Relaxed structures: RuRh

In RuRh, every Rh atom was replaced by Ni or Ir. Each began in the structure of RuRh, and the atoms and the lattice relaxed within its symmetry.

RuRh (C2/m), relaxed in PBEsol (VASP):
{"group": "C2/m", "cell": {"a": 8.847, "b": 2.66, "c": 4.629, "beta": 99.88}, "sites": [["Rh", "4i", 0.1232, 0.5, 0.8726], ["Ru", "4i", 0.1262, 0, 0.3792]]}

RuNi (C2/m), relaxed in PBEsol (VASP):
{"group": "C2/m", "cell": {"a": 8.543, "b": 2.592, "c": 4.382, "beta": 100.47}, "sites": [["Ni", "4i", 0.1266, 0.5, 0.8864], ["Ru", "4i", 0.124, 0, 0.3797]]}

RuNi (C2/m), held on the lattice of RuRh, relaxed in PBEsol (VASP):
{"group": "C2/m", "cell": {"a": 8.847, "b": 2.66, "c": 4.629, "beta": 99.88}, "sites": [["Ni", "4i", 0.1244, 0.5, 0.8853], ["Ru", "4i", 0.1254, 0, 0.3868]]}
